Relaxed structures: SrMgAg

Films of SrMgAg were cut with (001) or (100) faces. Each has the bulk's composition, and bare surfaces. Indices refer to the conventional cell of the ordered crystal (Pnma). The in-plane lattice was held at the bulk's, and all atoms relaxed.

SrMgAg (Pnma), relaxed in PBEsol (VASP):
{"group": "Pnma", "cell": {"a": 7.684, "b": 4.725, "c": 8.869}, "sites": [["Ag", "4c", 0.2242, 0.75, 0.6222], ["Mg", "4c", 0.1388, 0.25, 0.4398], ["Sr", "4c", 0.0313, 0.25, 0.8214]]}

SrMgAg (Pnma), relaxed in vdW-DF-cx (SIESTA):
{"group": "Pnma", "cell": {"a": 7.722, "b": 4.759, "c": 8.835}, "sites": [["Ag", "4c", 0.2237, 0.75, 0.6187], ["Mg", "4c", 0.1419, 0.25, 0.4386], ["Sr", "4c", 0.0278, 0.25, 0.8195]]}

The (001) surface of SrMgAg (Pnma), 8.8 Å film, relaxed in r2SCAN (VASP):
12
Lattice="7.7599 0 0 0 4.7724 0 0 0 20.5824" pbc="T T F"
Sr 3.724 3.579 6.352
Ag 5.987 1.193 7.168
Mg 1.028 1.193 7.575
Mg 6.725 3.579 8.454
Ag 1.749 3.579 9.068
Sr 4.067 1.193 9.63
Sr 0.187 1.193 10.952
Ag 5.629 3.579 11.515
Mg 2.845 3.579 12.129
Mg 4.908 1.193 13.008
Ag 2.108 1.193 13.414
Sr 7.604 3.579 14.23

The (001) surface of SrMgAg (Pnma), 8.8 Å film, relaxed in PBEsol (VASP):
12
Lattice="7.683 0 0 0 4.726 0 0 0 20.5824" pbc="T T F"
Sr 3.714 3.545 6.423
Ag 5.926 1.182 7.225
Mg 1.033 1.182 7.589
Mg 6.631 3.545 8.534
Ag 1.742 3.545 9.088
Sr 4.005 1.182 9.652
Sr 0.163 1.182 10.93
Ag 5.583 3.545 11.495
Mg 2.789 3.545 12.049
Mg 4.874 1.182 12.994
Ag 2.084 1.182 13.357
Sr 7.555 3.545 14.16

The (001) surface of SrMgAg (Pnma), 8.8 Å film, relaxed in vdW-DF-cx (SIESTA):
12
Lattice="7.7217 0 0 0 4.7593 0 0 0 20.5824" pbc="T T F"
Sr 3.706 3.569 6.482
Ag 5.956 1.19 7.226
Mg 1.062 1.19 7.585
Mg 6.669 3.569 8.524
Ag 1.756 3.569 9.136
Sr 4.016 1.19 9.667
Sr 0.155 1.19 10.915
Ag 5.617 3.569 11.447
Mg 2.808 3.569 12.058
Mg 4.923 1.19 12.997
Ag 2.095 1.19 13.357
Sr 7.567 3.569 14.101

The (100) surface of SrMgAg (Pnma), 7.7 Å film, relaxed in r2SCAN (VASP):
12
Lattice="4.7724 0 0 0 8.9963 0 0 0 20.2784" pbc="T T F"
Ag 1.193 0.637 6.823
Mg 3.579 8.537 7.431
Sr 3.579 2.876 7.853
Sr 1.193 6.303 8.427
Mg 1.193 0.646 9.519
Ag 1.193 3.492 10.137
Ag 3.579 7.99 10.141
Mg 3.579 5.144 10.76
Sr 3.579 1.805 11.851
Sr 1.193 7.374 12.425
Mg 1.193 4.039 12.847
Ag 3.579 5.135 13.455

The (100) surface of SrMgAg (Pnma), 7.7 Å film, relaxed in PBEsol (VASP):
12
Lattice="4.726 0 0 0 8.8686 0 0 0 20.2784" pbc="T T F"
Ag 1.182 0.671 6.837
Mg 3.545 8.386 7.373
Sr 3.545 2.834 7.884
Sr 1.182 6.207 8.448
Mg 1.182 0.634 9.529
Ag 3.545 7.874 10.114
Ag 1.182 3.44 10.164
Mg 3.545 5.068 10.749
Sr 3.545 1.773 11.83
Sr 1.182 7.268 12.394
Mg 1.182 3.952 12.905
Ag 3.545 5.106 13.441

The (100) surface of SrMgAg (Pnma), 7.7 Å film, relaxed in vdW-DF-cx (SIESTA):
12
Lattice="4.7593 0 0 0 8.836 0 0 0 20.2784" pbc="T T F"
Ag 1.19 0.692 6.801
Mg 3.569 8.317 7.276
Sr 3.569 2.816 7.917
Sr 1.19 6.174 8.419
Mg 1.19 0.639 9.525
Ag 3.569 7.869 10.082
Ag 1.19 3.451 10.197
Mg 3.569 5.057 10.754
Sr 3.569 1.756 11.859
Sr 1.19 7.234 12.362
Mg 1.19 3.899 13.003
Ag 3.569 5.11 13.477
